Relaxed structures: VRu

In VRu, one V atom in 16 was replaced by Ti or Nb. All runs used one cell of 32 atoms, in which the atoms and the lattice relaxed.

VRu (Pm-3m), relaxed in r2SCAN+SOC:
{"group": "Pm-3m", "cell": {"a": 2.987}, "sites": [["Ru", "1b", 0.5, 0.5, 0.5], ["V", "1a", 0, 0, 0]]}

VRu (Pm-3m), relaxed in HSEsol:
{"group": "Pm-3m", "cell": {"a": 2.949}, "sites": [["Ru", "1b", 0.5, 0.5, 0.5], ["V", "1a", 0, 0, 0]]}

Ti substituting for V in VRu (Pm-3m), 1 in 16, relaxed in r2SCAN:
{"group": "Fm-3m", "cell": {"a": 11.964}, "sites": [["Ru", "32f", 0.125, 0.125, 0.375], ["Ru", "32f", 0.1253, 0.1253, 0.1253], ["Ti", "4a", 0, 0, 0], ["V", "4b", 0, 0, 0.5], ["V", "8c", 0.25, 0.25, 0.25], ["V", "24d", 0, 0.25, 0.25], ["V", "24e", 0, 0, 0.2523]]}

Ti substituting for V in VRu (Pm-3m), 1 in 16, relaxed in PBEsol:
{"group": "Fm-3m", "cell": {"a": 11.901}, "sites": [["Ru", "32f", 0.1246, 0.1246, 0.3754], ["Ru", "32f", 0.1256, 0.1256, 0.1256], ["Ti", "4a", 0, 0, 0], ["V", "4b", 0, 0, 0.5], ["V", "8c", 0.25, 0.25, 0.25], ["V", "24d", 0, 0.25, 0.25], ["V", "24e", 0, 0, 0.2513]]}

Ti substituting for V in VRu (Pm-3m), 1 in 16, relaxed in r2SCAN+SOC:
{"group": "Fm-3m", "cell": {"a": 11.966}, "sites": [["Ru", "32f", 0.125, 0.125, 0.125], ["Ru", "32f", 0.1254, 0.1254, 0.3746], ["Ti", "4a", 0, 0, 0], ["V", "4b", 0, 0, 0.5], ["V", "8c", 0.25, 0.25, 0.25], ["V", "24d", 0, 0.25, 0.25], ["V", "24e", 0, 0, 0.2532]]}

Ti substituting for V in VRu (Pm-3m), 1 in 16, relaxed in HSEsol:
{"group": "Fm-3m", "cell": {"a": 11.826}, "sites": [["Ru", "32f", 0.1242, 0.1242, 0.1242], ["Ru", "32f", 0.1278, 0.1278, 0.3722], ["Ti", "4a", 0, 0, 0], ["V", "4b", 0, 0, 0.5], ["V", "8c", 0.25, 0.25, 0.25], ["V", "24d", 0, 0.25, 0.25], ["V", "24e", 0, 0, 0.2588]]}

Ti substituting for V in VRu (Pm-3m), 1 in 16, relaxed in HSE06:
{"group": "Fm-3m", "cell": {"a": 11.93}, "sites": [["Ru", "32f", 0.1254, 0.1254, 0.1254], ["Ru", "32f", 0.1313, 0.1313, 0.3687], ["Ti", "4a", 0, 0, 0], ["V", "4b", 0, 0, 0.5], ["V", "8c", 0.25, 0.25, 0.25], ["V", "24d", 0, 0.25, 0.25], ["V", "24e", 0, 0, 0.2647]]}

Nb substituting for V in VRu (Pm-3m), 1 in 16, relaxed in r2SCAN:
{"group": "Fm-3m", "cell": {"a": 11.995}, "sites": [["Nb", "4a", 0, 0, 0], ["Ru", "32f", 0.1229, 0.1229, 0.3771], ["Ru", "32f", 0.1301, 0.1301, 0.1301], ["V", "4b", 0, 0, 0.5], ["V", "8c", 0.25, 0.25, 0.25], ["V", "24d", 0, 0.25, 0.25], ["V", "24e", 0, 0, 0.2459]]}

Nb substituting for V in VRu (Pm-3m), 1 in 16, relaxed in PBEsol:
{"group": "Fm-3m", "cell": {"a": 11.936}, "sites": [["Nb", "4a", 0, 0, 0], ["Ru", "32f", 0.1236, 0.1236, 0.3764], ["Ru", "32f", 0.1291, 0.1291, 0.1291], ["V", "4b", 0, 0, 0.5], ["V", "8c", 0.25, 0.25, 0.25], ["V", "24d", 0, 0.25, 0.25], ["V", "24e", 0, 0, 0.2484]]}

Nb substituting for V in VRu (Pm-3m), 1 in 16, relaxed in r2SCAN+SOC:
{"group": "Fm-3m", "cell": {"a": 11.997}, "sites": [["Nb", "4a", 0, 0, 0], ["Ru", "32f", 0.1229, 0.1229, 0.3771], ["Ru", "32f", 0.13, 0.13, 0.13], ["V", "4b", 0, 0, 0.5], ["V", "8c", 0.25, 0.25, 0.25], ["V", "24d", 0, 0.25, 0.25], ["V", "24e", 0, 0, 0.2461]]}

Nb substituting for V in VRu (Pm-3m), 1 in 16, relaxed in HSEsol:
{"group": "Fm-3m", "cell": {"a": 11.868}, "sites": [["Nb", "4a", 0, 0, 0], ["Ru", "32f", 0.1234, 0.1234, 0.3766], ["Ru", "32f", 0.1342, 0.1342, 0.1342], ["V", "4b", 0, 0, 0.5], ["V", "8c", 0.25, 0.25, 0.25], ["V", "24d", 0, 0.25, 0.25], ["V", "24e", 0, 0, 0.2364]]}

Nb substituting for V in VRu (Pm-3m), 1 in 16, relaxed in HSE06:
{"group": "Fm-3m", "cell": {"a": 11.953}, "sites": [["Nb", "4a", 0, 0, 0], ["Ru", "32f", 0.1235, 0.1235, 0.3765], ["Ru", "32f", 0.1343, 0.1343, 0.1343], ["V", "4b", 0, 0, 0.5], ["V", "8c", 0.25, 0.25, 0.25], ["V", "24d", 0, 0.25, 0.25], ["V", "24e", 0, 0, 0.2359]]}
